Relaxed structures: Li2TiO3

Films of Li2TiO3 with (010) faces were cut to different thicknesses. Each has the bulk's composition, and bare surfaces. Indices refer to the conventional cell of the ordered crystal (C2/c). On the cubic axes of the simpler crystal in which Li and Ti aren't told apart, (010) is of the type {110}. The in-plane lattice was held at the bulk's, and all atoms relaxed.

The (010) surface of Li2TiO3 (C2/c), 4.3 Å film, relaxed in PBEsol (VASP):
12
Lattice="5.0201 -0.0002 0 -1.9127 4.7664 0 0 0 16.0083" pbc="T T F"
Li 1.255 0 6.187
O 4.124 1.394 6.171
O 1.493 3.372 6.171
Ti 2.809 2.383 6.808
Li 3.765 0 7.495
O 2.032 1.192 8.004
O -1.435 3.575 8.004
Li 0.299 2.383 8.513
Ti 1.255 0 9.2
O -0.061 0.989 9.838
Li 2.809 2.383 9.821
O 0.658 3.777 9.838

The (010) surface of Li2TiO3 (C2/c), 8.6 Å film, relaxed in PBEsol (VASP):
24
Lattice="5.0201 -0.0002 0 -1.9127 4.7664 0 0 0 20.2873" pbc="T T F"
O 4.198 1.415 6.322
O 1.419 3.351 6.322
Li 1.255 0 6.454
Ti 2.809 2.383 6.875
Li 3.765 0 7.652
Li 0.299 2.383 7.669
O 1.958 1.147 7.978
O -1.36 3.62 7.978
Ti 1.255 0 9.44
O -0.391 1.067 9.516
Li 2.809 2.383 9.548
O 0.988 3.7 9.516
Li 0.299 2.383 10.739
Ti 3.765 0 10.848
O 2.119 1.067 10.771
O 3.498 3.699 10.771
O 4.468 1.147 12.309
O 1.15 3.62 12.309
Li 1.255 0 12.636
Li 2.809 2.383 12.618
Ti 0.299 2.383 13.412
Li 3.765 0 13.833
O 1.688 1.415 13.966
O -1.091 3.351 13.966

The (010) surface of Li2TiO3 (C2/c), 12.8 Å film, relaxed in PBEsol (VASP):
36
Lattice="5.0201 -0.0002 0 -1.9127 4.7664 0 0 0 24.5663" pbc="T T F"
O 4.199 1.414 6.322
O 1.419 3.352 6.322
Li 1.255 0 6.449
Ti 2.809 2.383 6.869
Li 3.765 0 7.682
Li 0.299 2.383 7.702
O 1.959 1.149 7.979
O -1.361 3.618 7.979
Ti 1.255 0 9.418
O -0.382 1.055 9.513
Li 2.809 2.383 9.526
O 0.979 3.712 9.513
O 2.128 1.076 10.779
Li 0.299 2.383 10.826
O 3.489 3.69 10.779
Ti 3.765 0 10.892
Li 2.809 2.383 12.234
Li 1.255 0 12.332
O -0.478 1.192 12.283
O 1.076 3.575 12.283
Li 3.765 0 13.741
Ti 0.299 2.383 13.674
O 1.936 1.307 13.787
O -1.338 3.459 13.787
Li 1.255 0 15.04
O 4.445 1.329 15.053
Ti 2.809 2.383 15.148
O 1.172 3.438 15.053
O 2.105 1.234 16.588
O 3.512 3.532 16.588
Li 3.765 0 16.864
Li 0.299 2.383 16.884
Ti 1.255 0 17.698
Li 2.809 2.383 18.118
O -0.135 0.969 18.244
O 0.733 3.798 18.244
